Relaxed structures: Ta4Re

Hydrostatic pressure was applied to Ta4Re. The atoms and the lattice relaxed at each pressure.

Ta4Re (I4/m), at 5 GPa, relaxed in r2SCAN (VASP):
{"group": "I4/m", "cell": {"a": 7.306, "c": 3.175}, "sites": [["Re", "2a", 0, 0, 0], ["Ta", "8h", 0.0945, 0.7079, 0.5]]}

Ta4Re (I4/m), at 5 GPa, relaxed in PBEsol (GPAW):
{"group": "I4/m", "cell": {"a": 7.245, "c": 3.165}, "sites": [["Re", "2a", 0, 0, 0], ["Ta", "8h", 0.0956, 0.7068, 0.5]]}

Ta4Re (I4/m), at 10 GPa, relaxed in r2SCAN (VASP):
{"group": "I4/m", "cell": {"a": 7.257, "c": 3.158}, "sites": [["Re", "2a", 0, 0, 0], ["Ta", "8h", 0.0949, 0.7075, 0.5]]}

Ta4Re (I4/m), at 10 GPa, relaxed in PBEsol (GPAW):
{"group": "I4/m", "cell": {"a": 7.195, "c": 3.149}, "sites": [["Re", "2a", 0, 0, 0], ["Ta", "8h", 0.0959, 0.7064, 0.5]]}

Ta4Re (I4/m), at 15 GPa, relaxed in r2SCAN (VASP):
{"group": "I4/m", "cell": {"a": 7.211, "c": 3.142}, "sites": [["Re", "2a", 0, 0, 0], ["Ta", "8h", 0.0952, 0.707, 0.5]]}

Ta4Re (I4/m), at 15 GPa, relaxed in PBEsol (GPAW):
{"group": "I4/m", "cell": {"a": 7.15, "c": 3.134}, "sites": [["Re", "2a", 0, 0, 0], ["Ta", "8h", 0.0962, 0.706, 0.5]]}
